Relaxed structures: FeIr2

In FeIr2, every Ir atom was replaced by Co, Cu or Ru. Each began in the structure of FeIr2, and the atoms and the lattice relaxed within its symmetry.

FeIr2 (Fmmm), spin-polarized, relaxed in WC (GPAW):
{"group": "Fmmm", "cell": {"a": 3.799, "b": 3.8, "c": 10.93}, "sites": [["Fe", "4a", 0, 0, 0], ["Ir", "8i", 0, 0, 0.3394]]}

FeIr2 (Fmmm), spin-polarized, relaxed in r2SCAN (VASP):
{"group": "Fmmm", "cell": {"a": 3.85, "b": 3.86, "c": 10.977}, "sites": [["Fe", "4a", 0, 0, 0], ["Ir", "8i", 0, 0, 0.3377]]}

FeCo2 (Cmmm), spin-polarized, not the ground state, relaxed in PBEsol (VASP):
{"group": "Cmmm", "cell": {"a": 3.47, "b": 10.195, "c": 3.466}, "sites": [["Co", "4i", 0, 0.334, 0], ["Co", "4j", 0, 0.167, 0.5], ["Fe", "2a", 0, 0, 0], ["Fe", "2c", 0, 0.5, 0.5]]}

FeCu2 (Fmmm), spin-polarized, not the ground state, relaxed in PBEsol (VASP):
{"group": "Fmmm", "cell": {"a": 3.483, "b": 3.519, "c": 10.999}, "sites": [["Cu", "8i", 0, 0, 0.3343], ["Fe", "4a", 0, 0, 0]]}

FeRu2 (I4/mmm), spin-polarized, relaxed in PBEsol (VASP) (doubtful):
{"group": "I4/mmm", "cell": {"a": 2.644, "c": 10.747}, "sites": [["Fe", "2a", 0, 0, 0], ["Ru", "4e", 0, 0, 0.3379]]}

FeRu2 (I4/mmm), spin-polarized, relaxed in WC (GPAW):
{"group": "I4/mmm", "cell": {"a": 2.651, "c": 10.79}, "sites": [["Fe", "2a", 0, 0, 0], ["Ru", "4e", 0, 0, 0.3376]]}

FeCu2 (Fmmm), held on the lattice of FeIr2, spin-polarized, relaxed in PBEsol (VASP):
{"group": "Fmmm", "cell": {"a": 3.789, "b": 3.79, "c": 10.894}, "sites": [["Cu", "8i", 0, 0, 0.3348], ["Fe", "4a", 0, 0, 0]]}
